Relaxed structures: CdIn2S4

In CdIn2S4, every In atom was replaced by Al, Sc, Ga or Y. Each began in the structure of CdIn2S4, and the atoms and the lattice relaxed within its symmetry.

CdIn2S4 (Fd-3m), relaxed in LDA (GPAW):
{"group": "Fd-3m", "origin": 2, "cell": {"a": 10.728}, "sites": [["Cd", "8a", 0.125, 0.125, 0.125], ["In", "16d", 0, 0, 0.5], ["S", "32e", 0.0089, 0.0089, 0.7411]]}

CdIn2S4 (Fd-3m), relaxed in SCAN (VASP):
{"group": "Fd-3m", "origin": 2, "cell": {"a": 10.901}, "sites": [["Cd", "8a", 0.125, 0.125, 0.125], ["In", "16d", 0, 0, 0.5], ["S", "32e", 0.0097, 0.0097, 0.7403]]}

CdIn2S4 (Fd-3m), relaxed in optB88-vdW (CP2K):
{"group": "Fd-3m", "origin": 2, "cell": {"a": 11.049}, "sites": [["Cd", "8a", 0.125, 0.125, 0.125], ["In", "16d", 0, 0, 0.5], ["S", "32e", 0.01, 0.01, 0.74]]}

CdAl2S4 (Fd-3m), relaxed in SCAN (VASP):
{"group": "Fd-3m", "origin": 2, "cell": {"a": 10.275}, "sites": [["Al", "16d", 0, 0, 0.5], ["Cd", "8a", 0.125, 0.125, 0.125], ["S", "32e", 0.0144, 0.0144, 0.7356]]}

CdAl2S4 (Fd-3m), relaxed in optB88-vdW (CP2K):
{"group": "Fd-3m", "origin": 2, "cell": {"a": 10.377}, "sites": [["Al", "16d", 0, 0, 0.5], ["Cd", "8a", 0.125, 0.125, 0.125], ["S", "32e", 0.0151, 0.0151, 0.7349]]}

CdSc2S4 (Fd-3m), relaxed in SCAN (VASP):
{"group": "Fd-3m", "origin": 2, "cell": {"a": 10.762}, "sites": [["Cd", "8a", 0.125, 0.125, 0.125], ["S", "32e", 0.0103, 0.0103, 0.7397], ["Sc", "16d", 0, 0, 0.5]]}

CdSc2S4 (Fd-3m), relaxed in optB88-vdW (CP2K):
{"group": "Fd-3m", "origin": 2, "cell": {"a": 10.805}, "sites": [["Cd", "8a", 0.125, 0.125, 0.125], ["S", "32e", 0.0115, 0.0115, 0.7385], ["Sc", "16d", 0, 0, 0.5]]}

CdGa2S4 (Fd-3m), relaxed in LDA (GPAW):
{"group": "Fd-3m", "origin": 2, "cell": {"a": 10.28}, "sites": [["Cd", "8a", 0.125, 0.125, 0.125], ["Ga", "16d", 0, 0, 0.5], ["S", "32e", 0.0127, 0.0127, 0.7373]]}

CdGa2S4 (Fd-3m), relaxed in SCAN (VASP):
{"group": "Fd-3m", "origin": 2, "cell": {"a": 10.397}, "sites": [["Cd", "8a", 0.125, 0.125, 0.125], ["Ga", "16d", 0, 0, 0.5], ["S", "32e", 0.0134, 0.0134, 0.7366]]}

CdGa2S4 (Fd-3m), relaxed in optB88-vdW (CP2K):
{"group": "Fd-3m", "origin": 2, "cell": {"a": 10.551}, "sites": [["Cd", "8a", 0.125, 0.125, 0.125], ["Ga", "16d", 0, 0, 0.5], ["S", "32e", 0.0137, 0.0137, 0.7363]]}

CdY2S4 (Fd-3m), relaxed in PBEsol (VASP):
{"group": "Fd-3m", "origin": 2, "cell": {"a": 11.136}, "sites": [["Cd", "8a", 0.125, 0.125, 0.125], ["S", "32e", 0.0068, 0.0068, 0.7432], ["Y", "16d", 0, 0, 0.5]]}

CdY2S4 (Fd-3m), relaxed in SCAN (VASP):
{"group": "Fd-3m", "origin": 2, "cell": {"a": 11.227}, "sites": [["Cd", "8a", 0.125, 0.125, 0.125], ["S", "32e", 0.0068, 0.0068, 0.7432], ["Y", "16d", 0, 0, 0.5]]}

CdY2S4 (Fd-3m), relaxed in optB88-vdW (CP2K):
{"group": "Fd-3m", "origin": 2, "cell": {"a": 11.272}, "sites": [["Cd", "8a", 0.125, 0.125, 0.125], ["S", "32e", 0.0081, 0.0081, 0.7419], ["Y", "16d", 0, 0, 0.5]]}

CdGa2S4 (Fd-3m), held on the lattice of CdIn2S4, relaxed in PBEsol (VASP):
{"group": "Fd-3m", "origin": 2, "cell": {"a": 10.856}, "sites": [["Cd", "8a", 0.125, 0.125, 0.125], ["Ga", "16d", 0, 0, 0.5], ["S", "32e", 0.0147, 0.0147, 0.7353]]}

CdGa2S4 (Fd-3m), held on the lattice of CdIn2S4, relaxed in SCAN (VASP):
{"group": "Fd-3m", "origin": 2, "cell": {"a": 10.901}, "sites": [["Cd", "8a", 0.125, 0.125, 0.125], ["Ga", "16d", 0, 0, 0.5], ["S", "32e", 0.0147, 0.0147, 0.7353]]}

CdGa2S4 (Fd-3m), held on the lattice of CdIn2S4, relaxed in optB88-vdW (CP2K):
{"group": "Fd-3m", "origin": 2, "cell": {"a": 11.05}, "sites": [["Cd", "8a", 0.125, 0.125, 0.125], ["Ga", "16d", 0, 0, 0.5], ["S", "32e", 0.015, 0.015, 0.735]]}
